As2STe2 (Cm)

As2STe2 was built from Sb2STe2 (Cm; itself made from Sb2Te3 by substitution) by replacing Sb by As.

Structure relaxed by r2SCAN+D3(BJ) in the program VASP. Also run on that structure: LDA (GPAW). Relaxed separately: rev-vdW-DF2 (VASP).

Computing times, on virtual CPUs of a shared Intel Xeon server
Method | k-points | One run
r2SCAN+D3(BJ) (VASP) | 8×8×3 | not given
r2SCAN+D3(BJ) (GPAW) | 8×8×3 | 5.9 min on 8 CPUs
rev-vdW-DF2 (VASP) | 8×8×3 | not given
LDA (GPAW) | 8×8×3 | 3.9 min on 4 CPUs
revTPSS (VASP) | 8×8×3 | not given
One run is the wall time to compute the 10-atom cell from scratch, at fixed geometry with those k-points, plus any analysis of its bands, orbitals and charges, which differs between methods.

Spin-orbit coupling is left out of the properties listed below, though the crystal holds Te. The formation energy's elemental references include the S8 molecule.

The crystal is monoclinic (Cm). Its primitive cell in POSCAR format:
As2STe2
1.0
6.9719 -1.9372 -0.0317
6.9719 1.9372 -0.0317
-0.9355 0 9.965
S As Te
2 4 4
Direct
0.4399 0.4399 0.6823
0.643 0.643 0.9717
0.9851 0.9851 0.2214
0.0194 0.0194 0.7835
0.2294 0.2294 0.152
0.7595 0.7595 0.8337
0.8143 0.8143 0.3251
0.1725 0.1725 0.6497
0.5661 0.5661 0.3801
0.3708 0.3708 0.0006

Property | r2SCAN+D3(BJ) | rev-vdW-DF2 | LDA
Band gap (eV) | 0.29 | 0.14 | 0.13
Formation energy (eV/atom) | 0.002 | −0.021 | n/a
Volume per atom (Å³) | 26.91 | 26.60 | n/a